Crystal record: Sr3MnSi5O14 (P321)

The starting structure is that of Ba3FeGe5O14 (P321), with Fe replaced by Mn, Ba replaced by Sr, and Ge replaced by Si.

Method
VASP relaxed the atoms and the lattice in PBE+U, with PBE PAW potentials (O, Si, Mn_pv, Sr_sv), a 520 eV cutoff, Gaussian smearing of 0.05 eV, U = 3.9 eV on Mn d and 3×3×5 k-points along the computed cell's own vectors. r2SCAN was run once at that geometry, with no U, from the same starting spins. The spins are collinear and spin–orbit coupling is left out, so no moment has an orbital part. An atom's moment is the part within a sphere round it, so the atoms' moments needn't add up to the cell's. In a test, such moments on V to Ni lay typically 0.2 to 0.4 μB from measured ordered moments.

Computing times, on virtual CPUs of a shared server
Method | k-points | Work | Runs | Total CPU time
PBE+U (VASP) | 3×3×5 | 1 cell of 23 atoms, relaxed | 2 | 18 min
r2SCAN (VASP) | 3×3×5 | 1 cell of 23 atoms, fixed geometry | 1 | 20 min
A total includes any relaxation, mostly from another method's geometry, and further runs for band edges, spin states, other properties or references, whose cells and meshes can differ.

The PBE+U formation energy is against the pure elements, each relaxed by the same method but with no U on Mn. It includes the fitted corrections of Wang et al. (2021) that the Materials Project uses: −0.687 eV for each O and −1.668 eV for each Mn. In a test on known compounds, such values lay typically 0.05 eV per atom from measured enthalpies, and over 0.18 in one case of ten. It doesn't show whether the crystal is stable against other compounds.

Results
Net spin moment of the 23-atom cell: PBE+U gives 5.00 μB, r2SCAN gives 4.99 μB
Formation energy: PBE+U gives −3.238 eV/atom
Volume: PBE+U gives 13.06 Å³ per atom

In PBE+U the state given has parallel spins, and a gap at the computed k-points. Its spins started with sizes of 5 μB on Mn. The crystal was relaxed from a start with parallel spins. No other order was tried, so the true one is left open. The relaxation kept the symmetry of the atoms and their starting spins. Any distortions of under 0.02 Å were then averaged out.

Structure
The crystal is trigonal, P321 (No. 150), with a = 8.261 Å, c = 5.085 Å. These and the sites are of the conventional cell, and the computed one has 23 atoms.

Element | Site | Position | Spin moment in PBE+U (μB) | Spin moment in r2SCAN (μB)
O | 6g | 0.1543, 0.4793, 0.3533 | 0.00 | 0.00
O | 6g | 0.2427, 0.1129, 0.2632 | 0.02 | 0.03
O | 2d | 2/3, 1/3, 0.1943 | 0.00 | 0.00
Si | 2d | 1/3, 2/3, 0.4919 | 0.00 | 0.00
Si | 3f | 0, 0.2701, 1/2 | 0.01 | 0.01
Mn | 1a | 0, 0, 0 | 4.63 | 4.55
Sr | 3e | 0, 0.5944, 0 | 0.00 | 0.00